Monoclinic Li2GeSeTe from first principles

Li2GeSeTe was built from K2SnSeTe (P21/m) by replacing Sn by Ge, then replacing K by Rb, then replacing Rb by Li.

The geometry is from r2SCAN (our DFT code, 500 eV cutoff) under symmetry constraints. Single-point runs followed with the hybrid HSE06 (VASP). Values from PBEsol (our DFT code) follow a separate relaxation.

Computing times, on virtual CPUs of a shared Intel Xeon server
Method | k-points | One run
r2SCAN (our DFT code) | 3×7×3 | 85 s on 1 CPU
PBEsol (our DFT code) | 3×7×3 | 63 s on 1 CPU
LAK (VASP) | 3×7×3 | not given
SCAN+rVV10 (VASP) | 3×7×3 | not given
revM06 (VASP) | 2×4×2 | not given
HSE06 (VASP) | 2×4×2 | not given
One run is the wall time to compute the 10-atom cell from scratch, at fixed geometry with those k-points, plus any analysis of its bands, orbitals and charges, which differs between methods.

An atom moved by 1.4 Å as the cell relaxed, so its bonds may not be those that it was built with. The cell's proportions changed by 60% as it relaxed. Spin-orbit coupling is left out of the properties listed below, though the crystal holds Te.

The crystal is monoclinic (P21/m). Its primitive cell in fractional coordinates:
a, b, c = 6.067, 4.007, 10.013 Å; α, β, γ = 90°, 103.24°, 90°
Li 0.1753 0.75 0.5189
Li 0.8247 0.25 0.4811
Li 0.2015 0.75 0.8411
Li 0.7985 0.25 0.1589
Se 0.8098 0.75 0.3264
Se 0.1902 0.25 0.6736
Ge 0.3914 0.75 0.3107
Ge 0.6086 0.25 0.6893
Te 0.7306 0.75 0.8739
Te 0.2694 0.25 0.1261

Method | Band gap (eV) | Formation energy (eV/atom) | Volume per atom (Å³) | Bulk modulus (GPa)
r2SCAN | 1.31 | −0.796 | 23.69 | n/a
HSE06 | 1.61 | n/a | n/a | n/a
PBEsol | 0.80 | −0.692 | 22.39 | 25

In r2SCAN the gap is indirect. revM06 typically makes a semiconductor's gap 1.3 eV too wide. The hybrid revM06 in the program VASP disagrees on the band gap, giving 2.99 eV.

At 0 K, r2SCAN finds no imaginary vibration at the zone centre, though the machine-learned potential SevenNet-0 finds almost no stiffness against one strain.